Relaxed structures: WMoN2

Biaxial strain was applied to WMoN2 in the (0001) plane. Positive strain is tensile. The atoms and the rest of the lattice relaxed, so that the only stress is the imposed one.

WMoN2 (P3m1), +0.5% biaxial strain in the (0001) plane, relaxed in LDA (VASP):
{"group": "P3m1", "cell": {"a": 2.839, "c": 11.313}, "sites": [["Mo", "1a", 0, 0, 0.7514], ["Mo", "1a", 0, 0, 0.9979], ["N", "1b", "1/3", "2/3", 0.6289], ["N", "1b", "1/3", "2/3", 0.8719], ["N", "1c", "2/3", "1/3", 0.1299], ["N", "1c", "2/3", "1/3", 0.3694], ["W", "1a", 0, 0, 0.2486], ["W", "1a", 0, 0, 0.5018]]}

WMoN2 (P3m1), +1% biaxial strain in the (0001) plane, relaxed in LDA (VASP):
{"group": "P3m1", "cell": {"a": 2.853, "c": 11.28}, "sites": [["Mo", "1a", 0, 0, 0.7515], ["Mo", "1a", 0, 0, 0.9979], ["N", "1b", "1/3", "2/3", 0.6288], ["N", "1b", "1/3", "2/3", 0.872], ["N", "1c", "2/3", "1/3", 0.13], ["N", "1c", "2/3", "1/3", 0.3694], ["W", "1a", 0, 0, 0.2486], ["W", "1a", 0, 0, 0.5019]]}

WMoN2 (P3m1), +1.5% biaxial strain in the (0001) plane, relaxed in LDA (VASP):
{"group": "P3m1", "cell": {"a": 2.867, "c": 11.247}, "sites": [["Mo", "1a", 0, 0, 0.7515], ["Mo", "1a", 0, 0, 0.9978], ["N", "1b", "1/3", "2/3", 0.6287], ["N", "1b", "1/3", "2/3", 0.872], ["N", "1c", "2/3", "1/3", 0.13], ["N", "1c", "2/3", "1/3", 0.3695], ["W", "1a", 0, 0, 0.2486], ["W", "1a", 0, 0, 0.5019]]}

WMoN2 (P3m1), +1.5% biaxial strain in the (0001) plane, other dimensions held, relaxed in LDA (VASP):
{"group": "P3m1", "cell": {"a": 2.867, "c": 11.345}, "sites": [["Mo", "1a", 0, 0, 0.7515], ["Mo", "1a", 0, 0, 0.9977], ["N", "1b", "1/3", "2/3", 0.6287], ["N", "1b", "1/3", "2/3", 0.8719], ["N", "1c", "2/3", "1/3", 0.1304], ["N", "1c", "2/3", "1/3", 0.3691], ["W", "1a", 0, 0, 0.2487], ["W", "1a", 0, 0, 0.502]]}
